AuCuCoSn (Pmmm)

This crystal was derived from AgCuPdSn (Pmmm; itself made from Pd2CuSn by substitution) by replacing Pd by Co, then replacing Ag by Au.

r2SCAN: meta-GGA DFT (our DFT code), gave the structure
HSE06: hybrid DFT (our DFT code), relaxed for itself
PBEsol: plane-wave DFT (our DFT code), relaxed for itself
SevenNet-0: machine-learned potential, relaxed for itself

Computing times, on virtual CPUs of a shared AMD EPYC server
Method | k-points | One run
r2SCAN (our DFT code) | 9×8×10 | 45 s on 1 CPU
r2SCAN (VASP) | 9×8×10 | not given
PBEsol (our DFT code) | 9×8×10 | 26 s on 1 CPU
OFR2 (VASP) | 9×8×10 | not given
r2SCAN (our DFT code, second run) | 9×8×10 | 26 s on 1 CPU
HISS (our DFT code) | 9×8×10 | 55 s on 4 CPUs
HSE06 (our DFT code) | 9×8×10 | 54 s on 4 CPUs
SevenNet-0 | n/a | under 1 s on 1 CPU
One run is the wall time to compute the 4-atom cell from scratch, at fixed geometry with those k-points, plus any analysis of its bands, orbitals and charges, which differs between methods.

The properties listed below are for a state with no moment on Co. HSE06 tends to make a metal's bands too wide and its moments too large, so a GGA is often nearer to measurement. The density of states is a broadened average over interpolated bands, and can be 20% or more from the value at the Fermi level itself.

The crystal is orthorhombic (Pmmm). Its primitive cell in JSON:
{"lattice_angstrom": [[3.8976, 0.0, 0.0], [0.0, 0.0, -4.1564], [0.0, 3.6523, 0.0]], "species": ["Cu", "Co", "Au", "Sn"], "fractional": [[0.0, 0.5, 0.5], [0.5, 0.0, 0.5], [0.5, 0.5, 0.0], [0.0, 0.0, 0.0]]}

At 0 K, PBEsol finds no imaginary vibration at the zone centre, though SevenNet-0 finds a vibration that is very soft or unstable. In r2SCAN it is unstable against its elements.

Formation energy (eV/atom): r2SCAN gives 0.171, HSE06 gives 0.220, PBEsol gives 0.032, SevenNet-0 gives 0.097
Volume per atom (Å³): r2SCAN gives 14.79, HSE06 gives 14.81, PBEsol gives 14.56, SevenNet-0 gives 15.63
Bulk modulus (GPa): PBEsol gives 163, SevenNet-0 gives 120
Density of states within 0.4 eV of E_F (states/eV per atom): r2SCAN gives 0.57, HSE06 gives 0.37, PBEsol gives 0.62
Shear modulus (GPa): PBEsol gives 51, SevenNet-0 gives 17
Debye temperature from elasticity (K): PBEsol gives 277, SevenNet-0 gives 164

It has no band gap in r2SCAN, and the states at the Fermi level are mainly Co d. It has none in HISS or HSE06 either.